Crystal record: KGdMo2O6 (P4/mmm)

The starting structure is that of SrMoO3 (Pm-3m), with Sr replaced by equal parts of K and Gd in one ordered arrangement.

How was it computed?
The geometry is from PBE (VASP, 520 eV cutoff) under symmetry constraints. Single-point runs followed with r2SCAN (VASP). Values from the machine-learned potential PET-OMat-S follow a separate relaxation.

Computing times, on virtual CPUs of a shared server
Method | k-points | One run
PBE (VASP) | 8×8×4 | 2.3 min on 16 CPUs
r2SCAN (VASP) | 8×8×4 | 31 min on 6 CPUs
PET-OMat-S | n/a | under 1 s on 1 CPU
One run is the wall time to compute the 10-atom cell from scratch, at fixed geometry with those k-points, plus any analysis of its bands, orbitals and charges, which differs between methods.

A machine-learned potential finds that this structure, once disturbed, distorts and gains at least 57 meV per atom. PBE often misses the gap of magnetic compounds like this one. PBE: Without U the 4f levels lie too near the Fermi level. r2SCAN: Without U the 4f levels lie too near the Fermi level. The spins were started parallel, and another order may lie lower.

What does the calculation predict?
Property | Method and value
Formation energy (eV/atom) | PBE gives −2.246
Spin moment per atom (μB) | PBE gives 0.68, r2SCAN gives 0.69
Volume per atom (Å³) | PBE gives 12.50, PET-OMat-S gives 13.14
Bulk modulus (GPa) | PET-OMat-S gives 158

It has no band gap in PBE, and the states at the Fermi level are mainly Gd f and Mo d.

What is known of its stability?
At 0 K, PET-OMat-S finds it unstable, with imaginary vibration at the zone centre (down to 82i cm⁻¹).

Where are the atoms?
data_KGdMo2O6
_symmetry_space_group_name_H-M 'P4/mmm'
_symmetry_Int_Tables_number 123
_cell_length_a 3.983
_cell_length_b 3.983
_cell_length_c 7.88
_cell_angle_alpha 90
_cell_angle_beta 90
_cell_angle_gamma 90
loop_
_atom_site_label
_atom_site_fract_x
_atom_site_fract_y
_atom_site_fract_z
O1 0 0 0
O2 0 0.5 0.2685
O3 0 0 0.5
K1 0.5 0.5 0
Mo1 0 0 0.2469
Gd1 0.5 0.5 0.5